Computed properties of CuTa2O6 (Imm2)

The starting structure is Materials Project mp-2220557.

Method
Structure relaxed by HSE06 in our DFT code. Relaxed separately: r2SCAN (our DFT code) and the machine-learned potential SevenNet-l3i5+D3(BJ).

Computing times, on virtual CPUs of a shared Intel Xeon server
Method | k-points | One run
HSE06 (our DFT code) | 6×6×6 | 4.5 min on 4 CPUs
r2SCAN (our DFT code) | 6×6×6 | 2.6 min on 2 CPUs
r2SCAN+D3(BJ)-ATM (our DFT code) | 6×6×6 | 2.5 min on 1 CPU
HSEsol (our DFT code) | 3×3×3 | 2.8 min on 1 CPU
SevenNet-l3i5+D3(BJ) | n/a | 1.1 s on 1 CPU
One run is the wall time to compute the 9-atom cell from scratch, at fixed geometry with those k-points, plus any analysis of its bands, orbitals and charges, which differs between methods. Semilocal runs correct the energies, forces and stresses of HSEsol (our DFT code) for a coarse k-mesh, and a single run's time leaves them out.

Bulk CuTa2O6 was computed with parallel spins. At its relaxed geometry under PBEsol, the lower of two antiparallel starts ends within 15 meV per magnetic atom, so the true order is left open. That test may not hold for HSE06, which finds much larger moments.

Properties
Band gap (eV): HSE06 gives 3.15, r2SCAN gives 1.09
Formation energy (eV/atom): HSE06 gives −2.387, r2SCAN gives −2.504, SevenNet-l3i5+D3(BJ) gives −2.241
Spin moment per atom (μB): HSE06 gives 0.11, r2SCAN gives 0.11
Volume per atom (Å³): HSE06 gives 12.08, r2SCAN gives 12.06, SevenNet-l3i5+D3(BJ) gives 12.25

N12 typically makes a semiconductor's gap 0.9 eV too narrow. N12 in the program VASP disagrees on the band gap, giving 0.30 eV. PBEsol+DMFT in the program w2dynamics has no result, as its Monte Carlo chains kept copper's hole in too low an orbital.

Stability
At 0 K, PBEsol in our DFT code finds no imaginary vibration at the zone centre.

Structure
data_CuTa2O6
_symmetry_space_group_name_H-M 'Imm2'
_symmetry_Int_Tables_number 44
_cell_length_a 5.632
_cell_length_b 7.434
_cell_length_c 5.193
_cell_angle_alpha 90
_cell_angle_beta 90
_cell_angle_gamma 90
loop_
_atom_site_label
_atom_site_fract_x
_atom_site_fract_y
_atom_site_fract_z
O1 0 0 0.5581
O2 0 0.5 0.3085
O3 0.2247 0.1862 0.1264
Cu1 0 0 0.9966
Ta1 0 0.2541 0.4189